Relaxed structures: WSe6ICl6

One point defect at a time was put into WSe6ICl6: Se vacancy (site 2 of 3); Se vacancy (site 3 of 3); Cl-on-Se antisite (site 3 of 3). The perfect cell has 28 atoms. Its lattice was held, and the atoms relaxed.

WSe6ICl6 (P-1), relaxed in r2SCAN+D3(BJ):
{"group": "P-1", "cell": {"a": 6.676, "b": 7.411, "c": 7.999, "alpha": 92.43, "beta": 97.93, "gamma": 95.86}, "sites": [["Cl", "2i", 0.0827, 0.0158, 0.2921], ["Cl", "2i", 0.1234, 0.7189, 0.9829], ["Cl", "2i", 0.3202, 0.1419, 0.9746], ["I", "1g", 0, 0.5, 0.5], ["Se", "2i", 0.3566, 0.7206, 0.6245], ["Se", "2i", 0.4369, 0.4834, 0.2268], ["Se", "2i", 0.4742, 0.2435, 0.6199], ["W", "1a", 0, 0, 0]]}

WSe6ICl6 (P-1), relaxed in rVV10:
{"group": "P-1", "cell": {"a": 6.721, "b": 7.354, "c": 8.023, "alpha": 92.35, "beta": 97.66, "gamma": 95.07}, "sites": [["Cl", "2i", 0.0787, 0.0116, 0.2947], ["Cl", "2i", 0.1252, 0.7117, 0.9797], ["Cl", "2i", 0.3218, 0.1425, 0.9768], ["I", "1g", 0, 0.5, 0.5], ["Se", "2i", 0.3532, 0.7293, 0.6287], ["Se", "2i", 0.4346, 0.486, 0.2229], ["Se", "2i", 0.4731, 0.2352, 0.6221], ["W", "1a", 0, 0, 0]]}

A neutral Se vacancy (site 2 of 3) in WSe6ICl6 (P-1), 28-atom cell, relaxed in r2SCAN+D3(BJ):
27
Lattice="-5.8424 -7.4343 0.0059 5.6114 -0.4159 7.8834 -7.5095 7.2938 0.0523" pbc="T T T"
W 0.02 -0.014 0.077
Cl -7.033 -5.472 0.227
Cl -7.641 1.952 0.217
Cl -8.677 -1.155 0.272
Cl -1.975 -1.223 0.31
Se -4.392 3.362 1.852
Cl -6.257 -0.161 2.297
Cl 0.262 -0.045 2.379
Se -2.501 -4.546 2.803
Se -3.595 -2.369 2.893
Se -3.107 1.72 3.035
Se -4.071 5.286 3.075
I -0.102 -3.646 3.893
I -1.037 3.223 4.041
Se -3.489 -5.669 4.624
Se -4.764 -2.541 4.928
Se -4.502 1.406 4.978
Se -5.427 4.965 5.025
Cl -1.365 -0.496 5.587
Cl -7.97 -0.545 5.708
Se -3.273 -3.93 6.151
Se -4.149 3.319 6.2
Cl 1.05 0.53 7.551
Cl 0.032 -2.59 7.697
Cl -0.725 4.85 7.815
W -0.994 -0.532 7.868
Cl -5.747 0.607 7.852

A neutral Se vacancy (site 2 of 3) in WSe6ICl6 (P-1), 28-atom cell, relaxed in rVV10:
27
Lattice="-5.938 -7.4338 -0.0239 5.6689 -0.3574 7.9308 -7.5021 7.1911 0.0413" pbc="T T T"
W 0.026 -0.001 0.081
Cl -7.137 -5.431 0.23
Cl -8.757 -1.224 0.231
Cl -7.71 1.936 0.212
Cl -2 -1.234 0.29
Se -4.421 3.341 1.821
Cl -6.343 -0.211 2.32
Cl 0.247 -0.074 2.413
Se -2.507 -4.563 2.728
Se -3.627 -2.303 2.851
Se -3.111 1.62 3.004
Se -4.036 5.286 3.08
I -0.099 -3.631 3.905
I -1.006 3.181 4.044
Se -3.542 -5.716 4.579
Se -4.824 -2.517 4.921
Se -4.519 1.303 5.015
Se -5.422 4.954 5.087
Cl -1.339 -0.483 5.596
Cl -7.985 -0.534 5.687
Se -3.287 -3.969 6.163
Se -4.099 3.245 6.258
Cl 1.081 0.559 7.61
Cl 0.068 -2.603 7.746
Cl -0.643 4.789 7.814
W -0.988 -0.526 7.908
Cl -5.742 0.584 7.906

A neutral Se vacancy (site 3 of 3) in WSe6ICl6 (P-1), 28-atom cell, relaxed in r2SCAN+D3(BJ):
27
Lattice="-5.8424 -7.4343 0.0059 5.6114 -0.4159 7.8834 -7.5095 7.2938 0.0523" pbc="T T T"
W -0.078 0.123 0.107
Cl -8.676 -1.155 0.181
Cl -7.857 2.036 0.209
Cl -6.945 -5.252 0.282
Cl -2.122 -0.938 0.423
Se -3.643 -3.912 1.828
Se -4.43 3.567 1.826
Cl -6.452 -0.002 2.322
Cl 0.293 0.088 2.387
Se -2.15 -5.302 3.049
Se -3.153 1.921 3.002
Se -4.078 5.481 3.048
Se -3.426 -2.174 3.356
I -0.035 -3.63 3.931
I -0.969 3.237 4.083
Se 2.035 -2.127 4.938
Se -4.511 1.6 4.951
Se -3.317 -5.475 5.084
Se -4.41 -3.298 5.178
Cl -1.335 -0.363 5.593
Cl -8.165 -0.389 5.736
Se -4.19 3.524 6.174
Cl 0.903 0.817 7.661
Cl 0.12 -2.369 7.751
Cl -5.746 0.605 7.761
Cl -0.94 4.933 7.811
W -1.092 -0.393 7.896

A neutral Se vacancy (site 3 of 3) in WSe6ICl6 (P-1), 28-atom cell, relaxed in rVV10:
27
Lattice="-5.938 -7.4338 -0.0239 5.6689 -0.3574 7.9308 -7.5021 7.1911 0.0413" pbc="T T T"
Cl -8.754 -1.23 0.112
W -0.069 0.125 0.094
Cl -7.061 -5.23 0.232
Cl -7.918 2 0.227
Cl -2.139 -0.957 0.391
Se -3.708 -3.865 1.814
Se -4.461 3.546 1.784
Cl -6.512 -0.109 2.33
Cl 0.282 0.082 2.405
Se -3.139 1.836 2.955
Se -4.04 5.488 3.028
Se -2.17 -5.318 3.053
Se -3.454 -2.119 3.399
I -0.051 -3.583 3.956
I -0.959 3.228 4.095
Se 2.053 -2.02 4.997
Se -4.525 1.504 4.962
Se -3.366 -5.533 5.126
Se -4.489 -3.278 5.25
Cl -1.305 -0.328 5.587
Cl -8.153 -0.431 5.698
Se -4.139 3.449 6.221
Cl 0.144 -2.402 7.747
Cl 0.941 0.836 7.709
Cl -5.739 0.579 7.789
Cl -0.851 4.854 7.83
W -1.083 -0.4 7.919

A neutral Cl-on-Se antisite (site 3 of 3) in WSe6ICl6 (P-1), 28-atom cell, relaxed in r2SCAN+D3(BJ):
28
Lattice="-5.8424 -7.4343 0.0059 5.6114 -0.4159 7.8834 -7.5095 7.2938 0.0523" pbc="T T T"
W -0.004 0.005 0.062
Cl -4.513 0.779 0.077
Cl -6.983 -5.41 0.243
Cl -1.974 -1.142 0.319
Se -3.666 -3.87 1.746
Se -4.315 3.496 1.866
Cl -6.677 -0.201 2.262
Cl 0.329 0.048 2.346
Se -9.512 1.853 2.47
Se -2.993 1.868 3.042
Se -3.426 -2.046 3.068
Se -4.12 5.405 3.134
I -7.805 3.279 3.68
I -0.954 3.389 4.061
Se -4.395 1.457 4.926
Se -5.521 4.995 5.007
Se -4.765 -2.45 5.066
Cl -3.71 -5.785 5.214
Cl -1.069 -0.511 5.517
Cl -8.02 -0.514 5.71
Se -4.199 3.418 6.151
Se -3.483 -3.929 6.342
Cl -0.087 -2.653 7.686
Cl -5.741 0.582 7.703
W -0.993 -0.521 7.826
Cl -1.9 1.571 7.819
Cl -3.145 -1.46 7.912
Cl -0.781 4.867 7.857

A neutral Cl-on-Se antisite (site 3 of 3) in WSe6ICl6 (P-1), 28-atom cell, relaxed in rVV10:
28
Lattice="-5.938 -7.4338 -0.0239 5.6689 -0.3574 7.9308 -7.5021 7.1911 0.0413" pbc="T T T"
W -0.002 0.01 0.039
Cl -4.58 0.799 0.114
Cl -7.065 -5.361 0.213
Cl -2.028 -1.118 0.243
Se -3.646 -3.859 1.72
Se -4.359 3.5 1.826
Cl -6.772 -0.311 2.284
Cl 0.287 -0.004 2.359
Se -9.501 1.748 2.588
Se -3.427 -1.96 3.049
Se -2.981 1.789 2.986
Se -4.092 5.429 3.124
I -7.746 3.262 3.785
I -0.932 3.345 4.024
Se -4.405 1.361 4.932
Se 1.977 -2.183 5.02
Se -4.815 -2.427 5.059
Cl -3.825 -5.895 5.215
Cl -1.035 -0.461 5.525
Cl -8.002 -0.499 5.656
Se -4.165 3.355 6.186
Se -3.491 -3.974 6.325
Cl 0 -2.654 7.691
Cl -5.71 0.521 7.759
Cl -0.746 4.773 7.831
Cl -3.142 -1.549 7.899
W -0.992 -0.523 7.864
Cl -1.996 1.561 7.914
